Relaxed structures: PtPd3In4

One point defect at a time was put into PtPd3In4: Pd vacancy (8-fold site); Pd-on-In antisite (next to 7 Pd and 1 Pt); H interstitial. The perfect cell has 32 atoms. Its lattice was held, and the atoms relaxed.

PtPd3In4 (R-3m), relaxed in r2SCAN:
{"group": "R-3m", "cell": {"a": 4.623, "c": 22.718}, "sites": [["In", "6c", 0, 0, 0.1254], ["In", "6c", 0, 0, 0.3755], ["Pd", "3a", 0, 0, 0], ["Pd", "6c", 0, 0, 0.2527], ["Pt", "3b", 0, 0, 0.5]]}

PtPd3In4 (R-3m), relaxed in PBEsol:
{"group": "R-3m", "cell": {"a": 4.597, "c": 22.572}, "sites": [["In", "6c", 0, 0, 0.1252], ["In", "6c", 0, 0, 0.3752], ["Pd", "3a", 0, 0, 0], ["Pd", "6c", 0, 0, 0.252], ["Pt", "3b", 0, 0, 0.5]]}

A neutral Pd vacancy (8-fold site) in PtPd3In4 (R-3m), 32-atom cell, relaxed in r2SCAN:
{"group": "R-3m", "cell": {"a": 9.246, "c": 22.718}, "sites": [["In", "6c", 0, 0, 0.1234], ["In", "6c", 0, 0, 0.3748], ["In", "18h", 0.0011, 0.5006, 0.8748], ["In", "18h", 0.0051, 0.5025, 0.6252], ["Pd", "6c", 0, 0, 0.2521], ["Pd", "9e", 0, 0.5, 0], ["Pd", "18h", 0.0002, 0.5001, 0.7472], ["Pt", "3b", 0, 0, 0.5], ["Pt", "9d", 0, 0.5, 0.5]]}

A neutral Pd vacancy (8-fold site) in PtPd3In4 (R-3m), 32-atom cell, relaxed in PBEsol:
{"group": "R-3m", "cell": {"a": 9.194, "c": 22.572}, "sites": [["In", "6c", 0, 0, 0.1228], ["In", "6c", 0, 0, 0.3744], ["In", "18h", 0.0015, 0.5008, 0.875], ["In", "18h", 0.0058, 0.5029, 0.6255], ["Pd", "6c", 0, 0, 0.2514], ["Pd", "9e", 0, 0.5, 0], ["Pd", "18h", 0.0011, 0.5006, 0.2518], ["Pt", "3b", 0, 0, 0.5], ["Pt", "9d", 0, 0.5, 0.5]]}

A neutral Pd-on-In antisite (next to 7 Pd and 1 Pt) in PtPd3In4 (R-3m), 32-atom cell, relaxed in r2SCAN:
{"group": "R3m", "cell": {"a": 9.246, "c": 22.718}, "sites": [["In", "3a", 0, 0, 0.3721], ["In", "3a", 0, 0, 0.6265], ["In", "3a", 0, 0, 0.8722], ["In", "9b", 0.0082, 0.5041, 0.8737], ["In", "9b", 0.1681, 0.3361, 0.4589], ["In", "9b", 0.1683, 0.3366, 0.959], ["In", "9b", 0.1765, 0.353, 0.7119], ["Pd", "3a", 0, 0, 0.1177], ["Pd", "3a", 0, 0, 0.2447], ["Pd", "3a", 0, 0, 0.5022], ["Pd", "3a", 0, 0, 0.7501], ["Pd", "9b", 0.0023, 0.5011, 0.5015], ["Pd", "9b", 0.0057, 0.5029, 0.2491], ["Pd", "9b", 0.1752, 0.3505, 0.0858], ["Pt", "3a", 0, 0, 0.9905], ["Pt", "9b", 0.1696, 0.3391, 0.3348]]}

A neutral Pd-on-In antisite (next to 7 Pd and 1 Pt) in PtPd3In4 (R-3m), 32-atom cell, relaxed in PBEsol:
{"group": "R3m", "cell": {"a": 9.194, "c": 22.572}, "sites": [["In", "3a", 0, 0, 0.1282], ["In", "3a", 0, 0, 0.3742], ["In", "3a", 0, 0, 0.6281], ["In", "9b", 0.0031, 0.5016, 0.874], ["In", "9b", 0.0037, 0.5019, 0.3745], ["In", "9b", 0.0194, 0.5097, 0.6212], ["In", "9b", 0.1702, 0.3405, 0.4597], ["Pd", "3a", 0, 0, 0.2508], ["Pd", "3a", 0, 0, 0.4984], ["Pd", "3a", 0, 0, 0.7557], ["Pd", "3a", 0, 0, 0.8823], ["Pd", "9b", 0.0165, 0.5083, 0.2479], ["Pd", "9b", 0.167, 0.3339, 0.8318], ["Pd", "9b", 0.1689, 0.3377, 0.0834], ["Pt", "3a", 0, 0, 0.0094], ["Pt", "9b", 0.0062, 0.5031, 0.9984]]}

A neutral H interstitial in PtPd3In4 (R-3m), 32-atom cell, relaxed in r2SCAN:
33
Lattice="9.2462 0 0 4.6231 -8.0074 0 -4.6231 2.6691 -7.5725" pbc="T T T"
In -0.017 -2.674 -6.647
In 4.606 -2.708 -6.614
In -2.32 1.317 -6.627
In 2.286 1.317 -6.627
Pd -0.017 -0.019 -5.754
Pd 2.273 -4.015 -5.722
Pd 6.94 -4.015 -5.722
Pd 4.606 -0.053 -5.732
In 9.229 -5.394 -4.812
In 4.606 -5.354 -4.744
In 2.302 -1.313 -4.749
In 6.911 -1.313 -4.749
Pt -0.017 -2.591 -3.859
Pt 6.945 -6.633 -3.785
Pt 11.513 -6.633 -3.785
Pt 4.606 -2.632 -3.827
In 2.376 -4.007 -2.857
In 6.836 -4.007 -2.857
H 9.228 -3.978 -2.91
In -0.017 0.022 -2.87
In 4.606 -0.016 -2.844
Pd 2.27 -1.375 -1.851
Pd 6.942 -1.375 -1.851
Pd 4.606 -5.387 -1.813
Pd 9.229 -5.42 -1.788
In 6.917 -6.71 -0.953
In 11.542 -6.71 -0.953
In 4.606 -2.681 -0.966
In 9.229 -2.652 -0.914
Pd 6.94 -4.024 -0.041
Pd 11.519 -4.024 -0.041
Pd 4.606 -0.037 0
Pd 9.229 -0.003 -0.036

A neutral H interstitial in PtPd3In4 (R-3m), 32-atom cell, relaxed in PBEsol:
33
Lattice="9.1942 0 0 4.5971 -7.9624 0 -4.5971 2.6541 -7.5239" pbc="T T T"
Pd -0.017 2.617 -7.522
In -0.017 -2.656 -6.617
In 4.58 -2.691 -6.574
In -2.31 1.313 -6.589
In 2.276 1.313 -6.59
Pd 2.259 -3.989 -5.669
Pd 6.901 -3.989 -5.669
Pd -0.017 -0.01 -5.711
Pd 4.58 -0.045 -5.684
In 9.177 -5.358 -4.776
In 4.58 -5.324 -4.715
In 2.291 -1.305 -4.726
In 6.869 -1.305 -4.726
Pt 6.907 -6.603 -3.758
Pt 11.447 -6.603 -3.758
Pt -0.017 -2.567 -3.846
Pt 4.58 -2.628 -3.799
H 9.178 -3.963 -2.879
In 2.351 -3.986 -2.833
In 6.81 -3.986 -2.833
In -0.017 0.023 -2.848
In 4.58 -0.025 -2.822
Pd 2.255 -1.365 -1.857
Pd 6.905 -1.365 -1.857
Pd 4.58 -5.352 -1.824
Pd 9.177 -5.403 -1.785
In 4.58 -2.667 -0.958
In 6.875 -6.673 -0.939
In 11.48 -6.673 -0.939
In 9.177 -2.64 -0.91
Pd 6.902 -4 -0.039
Pd 11.452 -4 -0.039
Pd 9.177 -0.004 -0.034
